Relaxed structures: SnGeSe2

Shear strain was applied to SnGeSe2 between [001] and [010]. The strain is the decrease of the right angle between them, in hundredths of a radian. Indices refer to the conventional cell of the ordered crystal (Pm). On the tetragonal axes of the simpler crystal in which Ge and Se aren't told apart, [001] is of the type <001> and [010] is of the type <100>. Only the atoms relaxed in the strained cells.

SnGeSe2 (Pm), +1.2% shear strain between [001] and [010], relaxed in PBEsol (VASP):
4
Lattice="-0.0624 -0.0002 -4.1742 0.0243 4.0612 0.0002 5.8476 0.0352 0.0385" pbc="T T T"
Ge 0.03 0.012 -4.081
Se 5.741 2.068 -2.285
Sn 2.868 2.045 -2.144
Se 2.729 4.067 -0.113

SnGeSe2 (Pm), +2.4% shear strain between [001] and [010], relaxed in PBEsol (VASP):
4
Lattice="-0.0624 -0.0004 -4.1742 0.0485 4.0612 0.0003 5.8476 0.0705 0.0385" pbc="T T T"
Ge 0.031 0.023 -4.081
Se 5.754 2.106 -2.285
Sn 2.88 2.058 -2.144
Se 2.752 4.072 -0.113

SnGeSe2 (Pm), +3.6% shear strain between [001] and [010], relaxed in PBEsol (VASP):
4
Lattice="-0.0624 -0.0006 -4.1742 0.0728 4.0612 0.0005 5.8476 0.1057 0.0385" pbc="T T T"
Ge 0.031 0.034 -4.082
Se 5.766 2.144 -2.284
Sn 2.892 2.072 -2.144
Se 2.775 4.078 -0.114
